Mo4AuGeC2 (P-6m2)

This crystal was derived from Cr4AuGeC2 (P-6m2) by replacing Cr by Mo.

Method
The geometry is from PBEsol (our DFT code, 420 eV cutoff) under symmetry constraints. Values from the hybrid HISS (our DFT code), the machine-learned potential SevenNet-0 and r2SCAN (our DFT code) follow a separate relaxation.

Computing times, on virtual CPUs of a shared AMD EPYC server
Method | k-points | One run
PBEsol (our DFT code) | 16×16×3 | 50 s on 1 CPU
r2SCAN (our DFT code) | 16×16×3 | 51 s on 1 CPU
rMS-RPBEl (VASP) | 16×16×3 | not given
HISS (our DFT code) | 13×13×3 | 2.1 min on 8 CPUs
SevenNet-0 | n/a | under 1 s on 1 CPU
PBEsol+DMFT (w2dynamics) | 16×16×4 | not given
One run is the wall time to compute the 8-atom cell from scratch, at fixed geometry with those k-points, plus any analysis of its bands, orbitals and charges, which differs between methods. DMFT's k-points and times are for primitive cells, which can have fewer atoms, and one run covers its bands and all the iterations of its loop.

The formation energy's elemental references include diamond-cubic C. HISS tends to make a metal's bands too wide and its moments too large, so a GGA is often nearer to measurement. HISS is a doubly range-separated hybrid on PBE, with exact exchange only at middle range. The density of states is a broadened average over interpolated bands, and can be 20% or more from the value at the Fermi level itself.

Structure
Hexagonal, P-6m2 (No. 187), with a = 3.092 Å, c = 12.901 Å
C 2h (1/3, 2/3, 0.2575)
Mo 2i (2/3, 1/3, 0.3476), 2g (0, 0, 0.1755)
Ge 1b (0, 0, 1/2)
Au 1e (2/3, 1/3, 0)

Properties
Property | PBEsol | HISS | SevenNet-0 | r2SCAN
Formation energy (eV/atom) | −0.087 | n/a | −0.147 | −0.032
Volume per atom (Å³) | 13.35 | 13.26 | 13.68 | 13.63
Bulk modulus (GPa) | 234 | n/a | 159 | 226
Density of states at E_F (states/eV per atom) | 0.57 | 0.38 | n/a | 0.53
Shear modulus (GPa) | 84 | n/a | 59 | 76
Debye temperature from elasticity (K) | 398 | n/a | 335 | 380
Highest phonon at Γ (cm⁻¹) | 633 | n/a | 546 | 606

It has no band gap in PBEsol, and the states at the Fermi level are mainly Mo d. It has none in HISS either. Dynamical mean-field theory (PBEsol+DMFT in w2dynamics; U = 3.2 eV and J = 0.53 eV on Mo d) describes the paramagnet at 600 K. Such results depend on U and J. The paramagnet is a Fermi liquid. It has a mass enhancement of 1.1 and no large unscreened d moment.

Stability
At 0 K, PBEsol finds no imaginary vibration at the zone centre.